Relaxed structures: Ti6Rh7Al16

In Ti6Rh7Al16, one Ti atom in 6 was replaced by Zr, Nb or Hf. All runs used one cell of 29 atoms, in which the atoms and the lattice relaxed.

Ti6Rh7Al16 (Fm-3m), relaxed in r2SCAN (our DFT code):
{"group": "Fm-3m", "cell": {"a": 12.044}, "sites": [["Al", "32f", 0.1199, 0.1199, 0.1199], ["Al", "32f", 0.159, 0.159, 0.341], ["Rh", "4a", 0, 0, 0], ["Rh", "24d", 0, 0.25, 0.25], ["Ti", "24e", 0, 0, 0.321]]}

Ti6Rh7Al16 (Fm-3m), relaxed in PBEsol (our DFT code):
{"group": "Fm-3m", "cell": {"a": 12.013}, "sites": [["Al", "32f", 0.1199, 0.1199, 0.1199], ["Al", "32f", 0.1583, 0.1583, 0.3417], ["Rh", "4a", 0, 0, 0], ["Rh", "24d", 0, 0.25, 0.25], ["Ti", "24e", 0, 0, 0.3212]]}

Ti6Rh7Al16 (Fm-3m), relaxed in r2SCAN-L (VASP):
{"group": "Fm-3m", "cell": {"a": 12.052}, "sites": [["Al", "32f", 0.1202, 0.1202, 0.1202], ["Al", "32f", 0.1587, 0.1587, 0.3413], ["Rh", "4a", 0, 0, 0], ["Rh", "24d", 0, 0.25, 0.25], ["Ti", "24e", 0, 0, 0.3218]]}

Zr substituting for Ti in Ti6Rh7Al16 (Fm-3m), 1 in 6, relaxed in r2SCAN (our DFT code):
{"group": "I4mm", "cell": {"a": 8.588, "c": 11.955}, "sites": [["Al", "8d", 0, 0.2375, 0.8811], ["Al", "8d", 0, 0.2424, 0.1204], ["Al", "8d", 0, 0.3163, 0.6589], ["Al", "8d", 0, 0.3253, 0.3416], ["Rh", "2a", 0, 0, 0.0047], ["Rh", "4b", 0, 0.5, 0.0022], ["Rh", "8c", 0.2485, 0.2485, 0.7508], ["Ti", "2a", 0, 0, 0.6599], ["Ti", "8c", 0.188, 0.188, 0.4991], ["Zr", "2a", 0, 0, 0.3234]]}

Zr substituting for Ti in Ti6Rh7Al16 (Fm-3m), 1 in 6, relaxed in PBEsol (our DFT code):
{"group": "I4mm", "cell": {"a": 8.565, "c": 11.922}, "sites": [["Al", "8d", 0, 0.2373, 0.881], ["Al", "8d", 0, 0.2422, 0.1206], ["Al", "8d", 0, 0.3146, 0.658], ["Al", "8d", 0, 0.3237, 0.3424], ["Rh", "2a", 0, 0, 0.0046], ["Rh", "4b", 0, 0.5, 0.0021], ["Rh", "8c", 0.2488, 0.2488, 0.7509], ["Ti", "2a", 0, 0, 0.6593], ["Ti", "8c", 0.1882, 0.1882, 0.4991], ["Zr", "2a", 0, 0, 0.3245]]}

Zr substituting for Ti in Ti6Rh7Al16 (Fm-3m), 1 in 6, relaxed in r2SCAN-L (VASP):
{"group": "I4mm", "cell": {"a": 8.588, "c": 11.971}, "sites": [["Al", "8d", 0, 0.2382, 0.8811], ["Al", "8d", 0, 0.243, 0.1209], ["Al", "8d", 0, 0.3157, 0.6587], ["Al", "8d", 0, 0.325, 0.3418], ["Rh", "2a", 0, 0, 0.0051], ["Rh", "4b", 0, 0.5, 0.0023], ["Rh", "8c", 0.2484, 0.2484, 0.7508], ["Ti", "2a", 0, 0, 0.6576], ["Ti", "8c", 0.1881, 0.1881, 0.4991], ["Zr", "2a", 0, 0, 0.3234]]}

Nb substituting for Ti in Ti6Rh7Al16 (Fm-3m), 1 in 6, relaxed in r2SCAN (our DFT code):
{"group": "I4mm", "cell": {"a": 8.539, "c": 11.978}, "sites": [["Al", "8d", 0, 0.2386, 0.8806], ["Al", "8d", 0, 0.2402, 0.1206], ["Al", "8d", 0, 0.3175, 0.6587], ["Al", "8d", 0, 0.3219, 0.3407], ["Nb", "2a", 0, 0, 0.3331], ["Rh", "2a", 0, 0, 0.0025], ["Rh", "4b", 0, 0.5, 0.0004], ["Rh", "8c", 0.25, 0.25, 0.7506], ["Ti", "2a", 0, 0, 0.6615], ["Ti", "8c", 0.1858, 0.1858, 0.4992]]}

Nb substituting for Ti in Ti6Rh7Al16 (Fm-3m), 1 in 6, relaxed in PBEsol (our DFT code):
{"group": "I4mm", "cell": {"a": 8.518, "c": 11.946}, "sites": [["Al", "8d", 0, 0.2385, 0.8806], ["Al", "8d", 0, 0.2402, 0.1207], ["Al", "8d", 0, 0.3159, 0.658], ["Al", "8d", 0, 0.3208, 0.3415], ["Nb", "2a", 0, 0, 0.3338], ["Rh", "2a", 0, 0, 0.0025], ["Rh", "4b", 0, 0.5, 0.0005], ["Rh", "8c", 0.2498, 0.2498, 0.2507], ["Ti", "2a", 0, 0, 0.6605], ["Ti", "8c", 0.1858, 0.1858, 0.4991]]}

Nb substituting for Ti in Ti6Rh7Al16 (Fm-3m), 1 in 6, relaxed in r2SCAN-L (VASP):
{"group": "I4mm", "cell": {"a": 8.54, "c": 11.996}, "sites": [["Al", "8d", 0, 0.2393, 0.8806], ["Al", "8d", 0, 0.2408, 0.1208], ["Al", "8d", 0, 0.3168, 0.6585], ["Al", "8d", 0, 0.3218, 0.3408], ["Nb", "2a", 0, 0, 0.3343], ["Rh", "2a", 0, 0, 0.0026], ["Rh", "4b", 0, 0.5, 0.0005], ["Rh", "8c", 0.2499, 0.2499, 0.7507], ["Ti", "2a", 0, 0, 0.6597], ["Ti", "8c", 0.1862, 0.1862, 0.4992]]}

Hf substituting for Ti in Ti6Rh7Al16 (Fm-3m), 1 in 6, relaxed in r2SCAN (our DFT code):
{"group": "I4mm", "cell": {"a": 8.572, "c": 11.972}, "sites": [["Al", "8d", 0, 0.2378, 0.881], ["Al", "8d", 0, 0.242, 0.1203], ["Al", "8d", 0, 0.3164, 0.659], ["Al", "8d", 0, 0.3242, 0.3418], ["Hf", "2a", 0, 0, 0.3232], ["Rh", "2a", 0, 0, 0.004], ["Rh", "4b", 0, 0.5, 0.0019], ["Rh", "8c", 0.2492, 0.2492, 0.7506], ["Ti", "2a", 0, 0, 0.6623], ["Ti", "8c", 0.1862, 0.1862, 0.499]]}

Hf substituting for Ti in Ti6Rh7Al16 (Fm-3m), 1 in 6, relaxed in PBEsol (our DFT code):
{"group": "I4mm", "cell": {"a": 8.551, "c": 11.941}, "sites": [["Al", "8d", 0, 0.2376, 0.8808], ["Al", "8d", 0, 0.2419, 0.1204], ["Al", "8d", 0, 0.3147, 0.6581], ["Al", "8d", 0, 0.323, 0.3424], ["Hf", "2a", 0, 0, 0.3247], ["Rh", "2a", 0, 0, 0.0039], ["Rh", "4b", 0, 0.5, 0.0019], ["Rh", "8c", 0.2493, 0.2493, 0.7507], ["Ti", "2a", 0, 0, 0.6623], ["Ti", "8c", 0.1863, 0.1863, 0.4989]]}

Hf substituting for Ti in Ti6Rh7Al16 (Fm-3m), 1 in 6, relaxed in r2SCAN-L (VASP):
{"group": "I4mm", "cell": {"a": 8.573, "c": 11.987}, "sites": [["Al", "8d", 0, 0.2385, 0.8809], ["Al", "8d", 0, 0.2425, 0.1206], ["Al", "8d", 0, 0.3159, 0.6588], ["Al", "8d", 0, 0.324, 0.3419], ["Hf", "2a", 0, 0, 0.3228], ["Rh", "2a", 0, 0, 0.0041], ["Rh", "4b", 0, 0.5, 0.002], ["Rh", "8c", 0.2492, 0.2492, 0.7506], ["Ti", "2a", 0, 0, 0.6617], ["Ti", "8c", 0.1858, 0.1858, 0.499]]}
